Relaxed structures: MgZnW2O8

In MgZnW2O8, every Zn atom was replaced by Cu, Cd or Hg. Each began in the structure of MgZnW2O8, and the atoms and the lattice relaxed within its symmetry.

MgCdW2O8 (P2), held on the lattice of MgZnW2O8, relaxed in PBEsol (VASP):
{"group": "P2", "cell": {"a": 4.683, "b": 5.698, "c": 4.93, "beta": 90.5}, "sites": [["Cd", "1d", 0.5, 0.6782, 0.5], ["Mg", "1c", 0.5, 0.3236, 0], ["O", "2e", 0.2079, 0.9079, 0.69], ["O", "2e", 0.227, 0.1031, 0.191], ["O", "2e", 0.2521, 0.6126, 0.1277], ["O", "2e", 0.2527, 0.3724, 0.6639], ["W", "1a", 0, 0.8234, 0], ["W", "1b", 0, 0.1828, 0.5]]}
